Relaxed structures: Ge2SbGaTe5

The Ge and Sb atoms of Ge2SbGaTe5 were arranged in different patterns on the sites that they share. All patterns used one cell of 18 atoms with 6 of these sites, and the atoms and the lattice relaxed.

Ge2SbGaTe5 (P3m1), P3m1 order with 20% unlike pairs, relaxed in rVV10:
{"group": "P3m1", "cell": {"a": 4.272, "c": 17.068}, "sites": [["Ga", "1a", 0, 0, 0.3274], ["Ge", "1b", "1/3", "2/3", 0.9014], ["Ge", "1c", "2/3", "1/3", 0.1116], ["Sb", "1a", 0, 0, 0.6753], ["Te", "1a", 0, 0, 0.0021], ["Te", "1b", "1/3", "2/3", 0.2076], ["Te", "1b", "1/3", "2/3", 0.5712], ["Te", "1c", "2/3", "1/3", 0.4067], ["Te", "1c", "2/3", "1/3", 0.7968]]}

Ge2SbGaTe5 (P3m1), P3m1 order with 40% unlike pairs, relaxed in rVV10:
{"group": "P3m1", "cell": {"a": 4.255, "c": 17.383}, "sites": [["Ga", "1a", 0, 0, 0.3338], ["Ge", "1a", 0, 0, 0.6595], ["Ge", "1c", "2/3", "1/3", 0.1188], ["Sb", "1b", "1/3", "2/3", 0.894], ["Te", "1a", 0, 0, 0.0087], ["Te", "1b", "1/3", "2/3", 0.2119], ["Te", "1b", "1/3", "2/3", 0.5751], ["Te", "1c", "2/3", "1/3", 0.4105], ["Te", "1c", "2/3", "1/3", 0.7877]]}

Ge2SbGaTe5 (P3m1), P3m1 order with 30% unlike pairs, relaxed in rVV10:
{"group": "P3m1", "cell": {"a": 4.254, "c": 34.892}, "sites": [["Ga", "1a", 0, 0, 0.1673], ["Ga", "1a", 0, 0, 0.6688], ["Ge", "1a", 0, 0, 0.3297], ["Ge", "1a", 0, 0, 0.8313], ["Ge", "1b", "1/3", "2/3", 0.4385], ["Ge", "1c", "2/3", "1/3", 0.0601], ["Sb", "1b", "1/3", "2/3", 0.9481], ["Sb", "1c", "2/3", "1/3", 0.554], ["Te", "1a", 0, 0, 0.0051], ["Te", "1a", 0, 0, 0.5006], ["Te", "1b", "1/3", "2/3", 0.1064], ["Te", "1b", "1/3", "2/3", 0.288], ["Te", "1b", "1/3", "2/3", 0.6099], ["Te", "1b", "1/3", "2/3", 0.7892], ["Te", "1c", "2/3", "1/3", 0.2054], ["Te", "1c", "2/3", "1/3", 0.3954], ["Te", "1c", "2/3", "1/3", 0.7072], ["Te", "1c", "2/3", "1/3", 0.8951]]}

Ge2SbGaTe5 (P3m1), P3m1 order with 10% unlike pairs, relaxed in rVV10:
{"group": "P3m1", "cell": {"a": 4.241, "c": 34.942}, "sites": [["Ga", "1a", 0, 0, 0.176], ["Ga", "1a", 0, 0, 0.6587], ["Ge", "1a", 0, 0, 0.3387], ["Ge", "1a", 0, 0, 0.8222], ["Ge", "1b", "1/3", "2/3", 0.4472], ["Ge", "1c", "2/3", "1/3", 0.5534], ["Sb", "1b", "1/3", "2/3", 0.94], ["Sb", "1c", "2/3", "1/3", 0.0595], ["Te", "1a", 0, 0, 0.5068], ["Te", "1a", 0, 0, 0.9989], ["Te", "1b", "1/3", "2/3", 0.1113], ["Te", "1b", "1/3", "2/3", 0.2968], ["Te", "1b", "1/3", "2/3", 0.6056], ["Te", "1b", "1/3", "2/3", 0.7804], ["Te", "1c", "2/3", "1/3", 0.2138], ["Te", "1c", "2/3", "1/3", 0.4035], ["Te", "1c", "2/3", "1/3", 0.6993], ["Te", "1c", "2/3", "1/3", 0.8879]]}
